Relaxed structures: Ti3MoCN3

Biaxial strain was applied to Ti3MoCN3 in the (001) plane. Positive strain is tensile. Indices refer to the conventional cell of the ordered crystal (Amm2). The atoms and the rest of the lattice relaxed, so that the only stress is the imposed one.

Ti3MoCN3 (Amm2), -1% biaxial strain in the (001) plane, relaxed in PBEsol:
{"group": "Amm2", "cell": {"a": 2.965, "b": 5.938, "c": 8.561}, "sites": [["C", "2b", 0.5, 0, 0.2455], ["Mo", "2b", 0.5, 0, 0.4873], ["N", "2b", 0.5, 0, 0.7514], ["N", "4d", 0, 0.2428, 0], ["Ti", "2b", 0.5, 0, 0.0099], ["Ti", "4d", 0, 0.2485, 0.253]]}

Ti3MoCN3 (Amm2), -2% biaxial strain in the (001) plane, relaxed in PBEsol:
{"group": "Amm2", "cell": {"a": 2.935, "b": 5.878, "c": 8.616}, "sites": [["C", "2b", 0.5, 0, 0.2448], ["Mo", "2b", 0.5, 0, 0.4853], ["N", "2b", 0.5, 0, 0.7504], ["N", "4d", 0, 0.2425, 0.0002], ["Ti", "2b", 0.5, 0, 0.0113], ["Ti", "4d", 0, 0.2489, 0.2538]]}

Ti3MoCN3 (Amm2), -3% biaxial strain in the (001) plane, relaxed in PBEsol:
{"group": "Amm2", "cell": {"a": 2.905, "b": 5.818, "c": 8.678}, "sites": [["C", "2b", 0.5, 0, 0.244], ["Mo", "2b", 0.5, 0, 0.4832], ["N", "2b", 0.5, 0, 0.7492], ["N", "4d", 0, 0.2424, 0.0005], ["Ti", "2b", 0.5, 0, 0.0127], ["Ti", "4d", 0, 0.2493, 0.2549]]}

Ti3MoCN3 (Amm2), -3% biaxial strain in the (001) plane, other dimensions held, relaxed in PBEsol:
{"group": "Amm2", "cell": {"a": 2.905, "b": 5.818, "c": 8.518}, "sites": [["C", "2b", 0.5, 0, 0.2448], ["Mo", "2b", 0.5, 0, 0.4869], ["N", "2b", 0.5, 0, 0.7509], ["N", "4d", 0, 0.2421, 0.0004], ["Ti", "2b", 0.5, 0, 0.0099], ["Ti", "4d", 0, 0.249, 0.2533]]}
